Magnetic moments of BaLaMn2O6 (P4/mmm)

The starting structure is Materials Project mp-19245.

VASP relaxed the atoms and the lattice in PBE+U, with PBE PAW potentials (O, Mn_pv, Ba_sv_GW, La), a 520 eV cutoff, Gaussian smearing of 0.05 eV, U = 3.9 eV on Mn d and 6×6×3 k-points along the computed cell's own vectors. r2SCAN was run once at that geometry, with no U, from the same starting spins. The spins are collinear and spin–orbit coupling is left out, so no moment has an orbital part. An atom's moment is the part within a sphere round it, so the atoms' moments needn't add up to the cell's. In a test, such moments on V to Ni lay typically 0.2 to 0.4 μB from measured ordered moments. In a test, a search of spin orders like the one below ended with antiparallel spins for three in four known antiferromagnets, and with parallel ones for seven in eight ferromagnets.

Computing times, on virtual CPUs of a shared Intel Xeon server
Method | k-points | Work | Runs | Total CPU time
PBE+U (VASP) | 6×6×3 | 1 cell of 10 atoms, relaxed | 7 | 1.9 h
r2SCAN (VASP) | 6×6×3 | 1 cell of 10 atoms, fixed geometry | 1 | 9.1 min
A total includes any relaxation, mostly from another method's geometry, and further runs for band edges, spin states, other properties or references, whose cells and meshes can differ.

In a metal, r2SCAN tends to overstate moments. The PBE+U formation energy is against the pure elements, each relaxed by the same method but with no U on Mn. It includes the fitted corrections of Wang et al. (2021) that the Materials Project uses: −0.687 eV for each O and −1.668 eV for each Mn. In a test on known compounds, such values lay typically 0.05 eV per atom from measured enthalpies, and over 0.18 in one case of ten. It doesn't show whether the crystal is stable against other compounds.

The crystal is tetragonal, P4/mmm (No. 123), with a = 3.955 Å, c = 7.901 Å. These and the sites are of the conventional cell, and the computed one has 10 atoms.

Element | Site | Position | Spin moment in PBE+U (μB) | Spin moment in r2SCAN (μB)
O | 4i | 0, 1/2, 0.2706 | −0.08 | −0.01
O | 1c | 1/2, 1/2, 0 | −0.05 | 0.03
O | 1d | 1/2, 1/2, 1/2 | −0.10 | −0.02
Mn | 2h | 1/2, 1/2, 0.2520 | 3.63 | 3.40
Ba | 1a | 0, 0, 0 | 0.00 | 0.00
La | 1b | 0, 0, 1/2 | 0.03 | 0.02

Property | Method and value
Net spin moment of the 10-atom cell | PBE+U gives 7.00 μB, r2SCAN gives 7.00 μB
Formation energy | PBE+U gives −2.756 eV/atom
Volume | PBE+U gives 12.36 Å³ per atom

In PBE+U the state given has parallel spins, and no gap or one of under 0.1 eV. Its spins started with sizes of 5 μB on Mn. The crystal was first relaxed from a start with parallel spins, and two other patterns of signs were then tried at that geometry. The first state is the one given. The nearest other had antiparallel spins that cancel, and lay 66 meV per atom of Mn above it. An order that wasn't tried may lie lower. The relaxation kept the symmetry of the atoms and their starting spins. Any distortions of under 0.02 Å were then averaged out.